Relaxed structures: Bi2O3

In Bi2O3, every Bi atom was replaced by As or Sb. Each began in the structure of Bi2O3, and the atoms and the lattice relaxed within its symmetry.

Bi2O3 (P-421c), relaxed in MS2 (VASP):
{"group": "P-42_1c", "cell": {"a": 7.783, "c": 5.551}, "sites": [["Bi", "8e", 0.0228, 0.2567, 0.7689], ["O", "4d", 0, 0.5, 0.0971], ["O", "8e", 0.185, 0.2106, 0.4622]]}

As2O3 (P-421c), unstable to distortion according to a learned potential, relaxed in r2SCAN (VASP):
{"group": "P-42_1c", "cell": {"a": 7.961, "c": 5.168}, "sites": [["As", "8e", 0.0567, 0.2915, 0.7966], ["O", "4d", 0, 0.5, 0.1873], ["O", "8e", 0.1583, 0.2564, 0.4897]]}

As2O3 (P-421c), unstable to distortion according to a learned potential, relaxed in PBEsol (VASP):
{"group": "P-42_1c", "cell": {"a": 7.814, "c": 5.134}, "sites": [["As", "8e", 0.0565, 0.2877, 0.791], ["O", "4d", 0, 0.5, 0.1636], ["O", "8e", 0.1601, 0.2475, 0.4786]]}

As2O3 (P-421c), unstable to distortion according to a learned potential, relaxed in MS2 (VASP):
{"group": "P-42_1c", "cell": {"a": 8.062, "c": 5.139}, "sites": [["As", "8e", 0.0558, 0.2947, 0.7974], ["O", "4d", 0, 0.5, 0.1746], ["O", "8e", 0.155, 0.257, 0.4858]]}

Sb2O3 (P-421c), relaxed in r2SCAN (VASP):
{"group": "P-42_1c", "cell": {"a": 7.974, "c": 5.438}, "sites": [["O", "4d", 0, 0.5, 0.1479], ["O", "8e", 0.1639, 0.2366, 0.4638], ["Sb", "8e", 0.0493, 0.2722, 0.785]]}

Sb2O3 (P-421c), relaxed in PBEsol (VASP):
{"group": "P-42_1c", "cell": {"a": 7.507, "c": 5.39}, "sites": [["O", "4d", 0, 0.5, 0.122], ["O", "8e", 0.1739, 0.2127, 0.4519], ["Sb", "8e", 0.0357, 0.255, 0.7694]]}

Sb2O3 (P-421c), relaxed in MS2 (VASP):
{"group": "P-42_1c", "cell": {"a": 7.741, "c": 5.379}, "sites": [["O", "4d", 0, 0.5, 0.135], ["O", "8e", 0.1668, 0.2261, 0.4567], ["Sb", "8e", 0.0463, 0.2651, 0.7821]]}
